Crystal record: NiRhAl (P3m1)

This crystal was derived from NiCuAl (P3m1; itself made from Cu by substitution) by replacing Cu by Rh.

PBEsol: plane-wave DFT, gave the structure
MACE-MPA-0: machine-learned potential, relaxed for itself

Computing times, on virtual CPUs of a shared Intel Xeon (Granite Rapids) server
Method | k-points | One run
PBEsol | 17×17×7 | 41 s on 1 CPU
r2SCAN | 17×17×7 | 62 s on 1 CPU
MACE-MPA-0 | n/a | under 1 s on 1 CPU
One run is the wall time to compute the 3-atom cell from scratch, at fixed geometry with those k-points, plus any analysis of its bands, orbitals and charges, which differs between methods.

The properties listed below are for a state with no moment on Ni. The plasma energy is the unscreened one, from the bands' slopes on the Fermi surface, which was sampled on a fine grid of its own, and not on the k-mesh. It is not the plasmon's energy, which is shifted by transitions between bands. Among metals that have been measured, Drude fits to optical data mostly come within 10% of such values for simple and noble metals. They are up to about 40% lower for transition metals and their compounds, and lower still for strongly correlated ones. The mean over directions is a root mean square, and can be far from the value in any one direction: here the values in the basal plane and along c differ by a factor of up to 1.7. The resistivity is only the part that phonons cause in a perfect, ordered crystal, by the Boltzmann equation with harmonic phonons and no thermal expansion. In tests, half of 39 compounds measured 1.2 to 2 times PBEsol's, in part from their defects. A third measured more, carbides often several times as much, and a few somewhat less. The mean over directions is the inverse of the mean conductivity, and is near a polycrystal's value.

The crystal is trigonal (P3m1). Its primitive cell in POSCAR format:
NiRhAl
1.0
2.7097 0 0
-1.3548 2.3466 0
0 0 5.962
Al Ni Rh
1 1 1
Direct
0 0 0.0063
0.3333 0.6667 0.3193
0.6667 0.3333 0.6744

Property | Method and value
Formation energy (eV/atom) | PBEsol gives −0.355, MACE-MPA-0 gives −0.373
Volume per atom (Å³) | PBEsol gives 12.64, MACE-MPA-0 gives 13.04
Resistivity from phonons at 300 K (mean over directions), in μΩ cm | PBEsol gives 9.8
Drude plasma energy (mean over directions), in eV | PBEsol gives 5.31

It has no band gap in PBEsol, and the states at the Fermi level are mainly Rh d and Ni d.

At 0 K, PBEsol finds no imaginary vibration in a supercell of 96 atoms.